Relaxed structures: Mg2IrSi2

One point defect at a time was put into Mg2IrSi2: Mg vacancy; Si vacancy; Ir vacancy. The perfect cell has 40 atoms. Its lattice was held, and the atoms relaxed.

Mg2IrSi2 (P4/mbm), relaxed in LDA (our DFT code):
{"group": "P4/mbm", "cell": {"a": 6.159, "c": 4.112}, "sites": [["Ir", "2b", 0, 0, 0.5], ["Mg", "4g", 0.1775, 0.3225, 0], ["Si", "4h", 0.1334, 0.6334, 0.5]]}

A neutral Mg vacancy in Mg2IrSi2 (P4/mbm), 40-atom cell, relaxed in r2SCAN (our DFT code):
{"group": "Imm2", "cell": {"a": 8.791, "b": 16.649, "c": 8.791}, "sites": [["Ir", "8e", 0.2468, 0.3689, 0.2518], ["Ir", "8e", 0.2492, 0.1226, 0.2519], ["Mg", "2a", 0, 0, 0.3269], ["Mg", "2b", 0, 0.5, 0.3233], ["Mg", "2b", 0, 0.5, 0.6793], ["Mg", "4c", 0.1767, 0, 0.9775], ["Mg", "4c", 0.1833, 0.5, 0.0142], ["Mg", "4d", 0, 0.2479, 0.322], ["Mg", "4d", 0, 0.2516, 0.6791], ["Mg", "8e", 0.1778, 0.2493, 0.9962], ["Si", "4d", 0, 0.1221, 0.8563], ["Si", "4d", 0, 0.1231, 0.1284], ["Si", "4d", 0, 0.3731, 0.1345], ["Si", "4d", 0, 0.3767, 0.8691], ["Si", "8e", 0.1318, 0.1252, 0.5052], ["Si", "8e", 0.1331, 0.3752, 0.5026]]}

A neutral Mg vacancy in Mg2IrSi2 (P4/mbm), 40-atom cell, relaxed in PBEsol (VASP):
{"group": "Imm2", "cell": {"a": 8.773, "b": 16.624, "c": 8.773}, "sites": [["Ir", "8e", 0.2467, 0.3681, 0.2518], ["Ir", "8e", 0.249, 0.1218, 0.2519], ["Mg", "2a", 0, 0, 0.3271], ["Mg", "2b", 0, 0.5, 0.3233], ["Mg", "2b", 0, 0.5, 0.6787], ["Mg", "4c", 0.177, 0, 0.9812], ["Mg", "4c", 0.1824, 0.5, 0.013], ["Mg", "4d", 0, 0.2475, 0.3222], ["Mg", "4d", 0, 0.2515, 0.679], ["Mg", "8e", 0.1774, 0.2494, 0.9959], ["Si", "4d", 0, 0.1212, 0.8549], ["Si", "4d", 0, 0.123, 0.1281], ["Si", "4d", 0, 0.3728, 0.1347], ["Si", "4d", 0, 0.3769, 0.8687], ["Si", "8e", 0.1321, 0.1249, 0.5053], ["Si", "8e", 0.1333, 0.375, 0.5025]]}

A neutral Mg vacancy in Mg2IrSi2 (P4/mbm), 40-atom cell, relaxed in LDA (our DFT code):
{"group": "Imm2", "cell": {"a": 8.71, "b": 16.447, "c": 8.71}, "sites": [["Ir", "8e", 0.2466, 0.3679, 0.2519], ["Ir", "8e", 0.249, 0.1217, 0.252], ["Mg", "2a", 0, 0, 0.3272], ["Mg", "2b", 0, 0.5, 0.3233], ["Mg", "2b", 0, 0.5, 0.6786], ["Mg", "4c", 0.1769, 0, 0.9802], ["Mg", "4c", 0.1822, 0.5, 0.0131], ["Mg", "4d", 0, 0.2475, 0.3223], ["Mg", "4d", 0, 0.2515, 0.679], ["Mg", "8e", 0.1774, 0.2494, 0.9957], ["Si", "4d", 0, 0.1213, 0.8551], ["Si", "4d", 0, 0.123, 0.1281], ["Si", "4d", 0, 0.3728, 0.1346], ["Si", "4d", 0, 0.3769, 0.8687], ["Si", "8e", 0.1321, 0.1249, 0.5054], ["Si", "8e", 0.1333, 0.375, 0.5027]]}

A neutral Si vacancy in Mg2IrSi2 (P4/mbm), 40-atom cell, relaxed in r2SCAN (our DFT code):
{"group": "Imm2", "cell": {"a": 8.791, "b": 16.649, "c": 8.791}, "sites": [["Ir", "4c", 0.2397, 0.5, 0.2406], ["Ir", "4c", 0.2493, 0.5, 0.7446], ["Ir", "8e", 0.2491, 0.2514, 0.2536], ["Mg", "4d", 0, 0.1111, 0.6944], ["Mg", "4d", 0, 0.1233, 0.3192], ["Mg", "4d", 0, 0.3736, 0.3236], ["Mg", "4d", 0, 0.3741, 0.6778], ["Mg", "8e", 0.1776, 0.125, 0.0035], ["Mg", "8e", 0.1781, 0.3738, 0.9989], ["Si", "2a", 0, 0, 0.1146], ["Si", "2b", 0, 0.5, 0.1291], ["Si", "2b", 0, 0.5, 0.8628], ["Si", "4c", 0.1327, 0.5, 0.4948], ["Si", "4c", 0.1341, 0, 0.4951], ["Si", "4d", 0, 0.2476, 0.867], ["Si", "4d", 0, 0.2506, 0.1347], ["Si", "8e", 0.132, 0.2488, 0.5048]]}

A neutral Si vacancy in Mg2IrSi2 (P4/mbm), 40-atom cell, relaxed in PBEsol (VASP):
{"group": "Imm2", "cell": {"a": 8.773, "b": 16.624, "c": 8.773}, "sites": [["Ir", "4c", 0.2409, 0.5, 0.2414], ["Ir", "4c", 0.2495, 0.5, 0.7448], ["Ir", "8e", 0.249, 0.2516, 0.2538], ["Mg", "4d", 0, 0.1103, 0.6956], ["Mg", "4d", 0, 0.1229, 0.3191], ["Mg", "4d", 0, 0.3736, 0.3236], ["Mg", "4d", 0, 0.3741, 0.6777], ["Mg", "8e", 0.1777, 0.125, 0.0027], ["Mg", "8e", 0.1778, 0.374, 0.9991], ["Si", "2a", 0, 0, 0.1123], ["Si", "2b", 0, 0.5, 0.1297], ["Si", "2b", 0, 0.5, 0.8628], ["Si", "4c", 0.1329, 0.5, 0.495], ["Si", "4c", 0.1343, 0, 0.495], ["Si", "4d", 0, 0.2475, 0.8665], ["Si", "4d", 0, 0.2505, 0.1348], ["Si", "8e", 0.1322, 0.2486, 0.505]]}

A neutral Si vacancy in Mg2IrSi2 (P4/mbm), 40-atom cell, relaxed in LDA (our DFT code):
{"group": "Imm2", "cell": {"a": 8.71, "b": 16.447, "c": 8.71}, "sites": [["Ir", "4c", 0.2409, 0.5, 0.2408], ["Ir", "4c", 0.2495, 0.5, 0.7442], ["Ir", "8e", 0.2489, 0.2515, 0.2541], ["Mg", "4d", 0, 0.1093, 0.6968], ["Mg", "4d", 0, 0.123, 0.3191], ["Mg", "4d", 0, 0.3735, 0.3237], ["Mg", "4d", 0, 0.3741, 0.6776], ["Mg", "8e", 0.1776, 0.125, 0.0027], ["Mg", "8e", 0.1777, 0.3739, 0.999], ["Si", "2a", 0, 0, 0.1122], ["Si", "2b", 0, 0.5, 0.1294], ["Si", "2b", 0, 0.5, 0.8624], ["Si", "4c", 0.133, 0.5, 0.4944], ["Si", "4c", 0.1343, 0, 0.4946], ["Si", "4d", 0, 0.2474, 0.8665], ["Si", "4d", 0, 0.2505, 0.1348], ["Si", "8e", 0.1321, 0.2486, 0.5054]]}

A neutral Ir vacancy in Mg2IrSi2 (P4/mbm), 40-atom cell, relaxed in r2SCAN (our DFT code):
{"group": "I4/m", "cell": {"a": 8.791, "c": 16.649}, "sites": [["Ir", "2b", 0, 0, 0.5], ["Ir", "4c", 0, 0.5, 0], ["Ir", "4d", 0, 0.5, 0.25], ["Ir", "4e", 0, 0, 0.2432], ["Mg", "16i", 0.0725, 0.255, 0.1258], ["Mg", "16i", 0.0736, 0.2518, 0.3749], ["Si", "8h", 0.1149, 0.7547, 0], ["Si", "8h", 0.1163, 0.7497, 0.5], ["Si", "16i", 0.1165, 0.751, 0.2497]]}

A neutral Ir vacancy in Mg2IrSi2 (P4/mbm), 40-atom cell, relaxed in PBEsol (VASP):
{"group": "I4/m", "cell": {"a": 8.773, "c": 16.624}, "sites": [["Ir", "2b", 0, 0, 0.5], ["Ir", "4c", 0, 0.5, 0], ["Ir", "4d", 0, 0.5, 0.25], ["Ir", "4e", 0, 0, 0.2427], ["Mg", "16i", 0.0729, 0.2554, 0.1262], ["Mg", "16i", 0.0736, 0.252, 0.3753], ["Si", "8h", 0.1128, 0.7571, 0], ["Si", "8h", 0.1172, 0.7497, 0.5], ["Si", "16i", 0.1163, 0.7511, 0.2498]]}

A neutral Ir vacancy in Mg2IrSi2 (P4/mbm), 40-atom cell, relaxed in LDA (our DFT code):
{"group": "I4/m", "cell": {"a": 8.71, "c": 16.447}, "sites": [["Ir", "2b", 0, 0, 0.5], ["Ir", "4c", 0, 0.5, 0], ["Ir", "4d", 0, 0.5, 0.25], ["Ir", "4e", 0, 0, 0.2422], ["Mg", "16i", 0.0731, 0.2555, 0.1262], ["Mg", "16i", 0.0737, 0.2524, 0.3753], ["Si", "8h", 0.1127, 0.7573, 0], ["Si", "8h", 0.1174, 0.7497, 0.5], ["Si", "16i", 0.1163, 0.7511, 0.2498]]}
